Relaxed structures: Li4Au2GaPb

Biaxial strain was applied to Li4Au2GaPb in the (10-10) plane. Positive strain is tensile. The atoms and the rest of the lattice relaxed, so that the only stress is the imposed one.

Li4Au2GaPb (R3m), -1% biaxial strain in the (10-10) plane, relaxed in PBE (VASP):
{"group": "Cm", "cell": {"a": 7.959, "b": 4.504, "c": 8.035, "beta": 110.3}, "sites": [["Au", "2a", 0.3684, 0, 0.1048], ["Au", "2a", 0.386, 0.5, 0.6594], ["Ga", "2a", 0.0021, 0, 0.005], ["Li", "2a", 0.1184, 0, 0.3548], ["Li", "2a", 0.1287, 0.5, 0.8851], ["Li", "2a", 0.2479, 0.5, 0.2443], ["Li", "2a", 0.25, 0, 0.7505], ["Pb", "2a", 0.4986, 0, 0.4962]]}

Li4Au2GaPb (R3m), -2% biaxial strain in the (10-10) plane, relaxed in PBE (VASP):
{"group": "Cm", "cell": {"a": 8.048, "b": 4.458, "c": 8.027, "beta": 111.72}, "sites": [["Au", "2a", 0.1152, 0, 0.3433], ["Au", "2a", 0.1316, 0.5, 0.8958], ["Ga", "2a", 0.4975, 0.5, 0.9951], ["Li", "2a", 0.2502, 0.5, 0.2505], ["Li", "2a", 0.2523, 0, 0.7541], ["Li", "2a", 0.3706, 0, 0.1141], ["Li", "2a", 0.381, 0.5, 0.6433], ["Pb", "2a", 0.0016, 0.5, 0.5038]]}

Li4Au2GaPb (R3m), -3% biaxial strain in the (10-10) plane, relaxed in PBE (VASP):
{"group": "Cm", "cell": {"a": 8.157, "b": 4.413, "c": 8.038, "beta": 113.47}, "sites": [["Au", "2a", 0.3684, 0, 0.1036], ["Au", "2a", 0.3839, 0.5, 0.654], ["Ga", "2a", 0.0028, 0, 0.005], ["Li", "2a", 0.1194, 0, 0.3588], ["Li", "2a", 0.1299, 0.5, 0.8867], ["Li", "2a", 0.2472, 0.5, 0.2469], ["Li", "2a", 0.25, 0, 0.7485], ["Pb", "2a", 0.4984, 0, 0.4965]]}

Li4Au2GaPb (R3m), -3% biaxial strain in the (10-10) plane, other dimensions held, relaxed in PBE (VASP):
{"group": "Cm", "cell": {"a": 7.879, "b": 4.413, "c": 7.838, "beta": 109.58}, "sites": [["Au", "2a", 0.3659, 0, 0.1042], ["Au", "2a", 0.384, 0.5, 0.6571], ["Ga", "2a", 0.0021, 0, 0.0057], ["Li", "2a", 0.1221, 0, 0.3566], ["Li", "2a", 0.129, 0.5, 0.8856], ["Li", "2a", 0.248, 0, 0.7495], ["Li", "2a", 0.2491, 0.5, 0.2464], ["Pb", "2a", 0.4998, 0, 0.4951]]}
